Crystal record: AgNiAu2Sn2 (Cmcm)

This crystal was built from AgCuAu2Sn2 (Cmcm; itself made from CuAuSn by substitution) by replacing Cu by Ni.

PBE: plane-wave DFT (GPAW), gave the structure
PET-OMat-S: machine-learned potential, relaxed for itself

Computing times, on virtual CPUs of a shared server
Method | k-points | One run
PBE (GPAW) | 6×6×5 | 3.2 min on 8 CPUs
LAK (VASP) | 6×6×5 | not given
PET-OMat-S | n/a | under 1 s on 1 CPU
One run is the wall time to compute the 12-atom cell from scratch, at fixed geometry with those k-points, plus any analysis of its bands, orbitals and charges, which differs between methods.

The density of states is a broadened average over interpolated bands, and can be 20% or more from the value at the Fermi level itself. The properties listed below are for a state with no moment on Ni.

data_AgNiAu2Sn2
_symmetry_space_group_name_H-M 'Cmcm'
_symmetry_Int_Tables_number 63
_cell_length_a 12.88
_cell_length_b 6.315
_cell_length_c 5.843
_cell_angle_alpha 90
_cell_angle_beta 90
_cell_angle_gamma 90
loop_
_atom_site_label
_atom_site_fract_x
_atom_site_fract_y
_atom_site_fract_z
Ni1 0 0.5 0
Ag1 0 0 0
Sn1 0.3504 0.2212 0.25
Au1 0.1381 0.2715 0.25

Property | Method and value
Formation energy (eV/atom) | PBE gives −0.082, PET-OMat-S gives −0.097
Volume per atom (Å³) | PBE gives 19.80, PET-OMat-S gives 19.97
Bulk modulus (GPa) | PET-OMat-S gives 68
Density of states within 0.4 eV of E_F (states/eV per atom) | PBE gives 0.52

It has no band gap in PBE.

At 0 K, PET-OMat-S finds a vibration that is very soft or unstable.